Monoclinic Mg4Zr4Pd7Pt from first principles

Mg4Zr4Pd7Pt was derived from MgZrPd2 (P63/mmc) by replacing 12.5% of the Pd by Pt in an ordered pattern.

Structure relaxed by r2SCAN in a DFT program. Relaxed separately: the hybrid HSE06 and the machine-learned potential SevenNet-l3i5.

Computing times, on virtual CPUs of a shared AMD EPYC server
Method | k-points | One run
r2SCAN | 8×8×8 | 3.7 min on 6 CPUs
HSE06 | 8×8×8 | 4.3 min on 16 CPUs
SevenNet-l3i5 | n/a | under 1 s on 1 CPU
One run is the wall time to compute the 16-atom cell from scratch, at fixed geometry with those k-points, plus any analysis of its bands, orbitals and charges, which differs between methods.

HSE06 tends to make a metal's bands too wide and its moments too large, so a GGA is often nearer to measurement. The density of states is a broadened average over interpolated bands, and can be 20% or more from the value at the Fermi level itself.

data_Mg4Zr4Pd7Pt
_symmetry_space_group_name_H-M 'Cm'
_symmetry_Int_Tables_number 8
_cell_length_a 18.759
_cell_length_b 4.387
_cell_length_c 7.596
_cell_angle_alpha 90
_cell_angle_beta 113.86
_cell_angle_gamma 90
loop_
_atom_site_label
_atom_site_fract_x
_atom_site_fract_y
_atom_site_fract_z
Mg1 0.0015 0 0.0005
Mg2 0.4987 0 0.4998
Mg3 0.2506 0 0.2513
Mg4 0.7496 0 0.7489
Zr1 0.126 0 0.7926
Zr2 0.6258 0 0.2926
Zr3 0.8729 0 0.1998
Zr4 0.3738 0 0.7133
Pt1 0.2959 0 0.9624
Pd1 0.7949 0 0.4615
Pd2 0.7044 0 0.0384
Pd3 0.2044 0 0.5373
Pd4 0.5446 0 0.8773
Pd5 0.0441 0 0.3784
Pd6 0.4579 0 0.1237
Pd7 0.9548 0 0.6222

At 0 K, SevenNet-l3i5 finds no imaginary vibration in a supercell of 32 atoms. Its r2SCAN energy of mixing from MgZrPd2 and MgZrPt2 in the P63/mmc structure is −7 meV/atom.

Property | Method and value
Formation energy (eV/atom) | r2SCAN gives −0.719, HSE06 gives −0.816, SevenNet-l3i5 gives −0.728
Volume per atom (Å³) | r2SCAN gives 17.87, HSE06 gives 17.83, SevenNet-l3i5 gives 18.30
Bulk modulus (GPa) | SevenNet-l3i5 gives 113
Density of states within 0.4 eV of E_F (states/eV per atom) | r2SCAN gives 0.58, HSE06 gives 0.51

It has no band gap in r2SCAN. It has none in HSE06 either. The force field EAM has no result, as it relaxes the crystal to another structure.